NbMo2O8 (P-3m1)

This crystal was modelled from WMo2O8 (P-3m1) by replacing W by Cr, then replacing Cr by Nb.

Method
We optimised the atoms and lattice with plane-wave r2SCAN+rVV10 in VASP, keeping the symmetry. We then ran the hybrid HSE06 (VASP) on the result. For comparison we relaxed it with rev-vdW-DF2 (VASP).

Computing times, on virtual CPUs of a shared AMD EPYC server
Method | k-points | One run
r2SCAN+rVV10 (VASP) | 6×6×5 | not given
rev-vdW-DF2 (VASP) | 6×6×5 | not given
TASK (VASP) | 6×6×5 | not given
SCAN (VASP) | 6×6×5 | not given
HSE06 (VASP) | 6×6×6 | not given
PBEsol+DMFT (w2dynamics) | 8×8×6 | 11 min on 8 CPUs
One run is the wall time to compute the 11-atom cell from scratch, at fixed geometry with those k-points, plus any analysis of its bands, orbitals and charges, which differs between methods. HSE06 (VASP) takes its exact exchange from every second k-point along each axis. DMFT's k-points and times are for primitive cells, which can have fewer atoms, and one run covers its bands and all the iterations of its loop.

A machine-learned potential finds that this structure, once disturbed, distorts and gains at least 16 meV per atom. HSE06 tends to make a metal's bands too wide and its moments too large, so a GGA is often nearer to measurement. The density of states is a broadened average over interpolated bands, and can be 20% or more from the value at the Fermi level itself.

Properties
Formation energy (eV/atom): r2SCAN+rVV10 gives −2.338, rev-vdW-DF2 gives −2.300
Volume per atom (Å³): r2SCAN+rVV10 gives 15.23, rev-vdW-DF2 gives 15.83
Density of states within 0.4 eV of E_F (states/eV per atom): r2SCAN+rVV10 gives 0.28, HSE06 gives 0.21, rev-vdW-DF2 gives 0.29

It has no band gap in r2SCAN+rVV10, and the states at the Fermi level are mainly Mo d and Nb d. It has none in HSE06 either. Dynamical mean-field theory (PBEsol+DMFT in w2dynamics; U = 3.1 eV and J = 0.48 eV on Nb d; a static U of 8 eV on O p) describes the paramagnet at 600 K. Such results depend on U and J, and some true Mott insulators stay metals. The paramagnet is a Fermi liquid. It has a mass enhancement of 1.1 and no large unscreened d moment.

Structure
The crystal is trigonal (P-3m1). Its primitive cell in extended XYZ format, in Å:
11
Lattice="5.7507 0 0 -2.8753 4.9802 0 0 0 5.8502" pbc="T T T"
O 0 3.32 3.471
O 2.875 1.66 2.38
O -1.463 4.165 1.125
O 4.339 0.815 4.726
O 0 1.631 1.125
O 2.875 3.35 4.726
O 1.463 4.165 1.125
O 1.412 0.815 4.726
Mo 0 3.32 1.759
Mo 2.875 1.66 4.091
Nb 0 0 0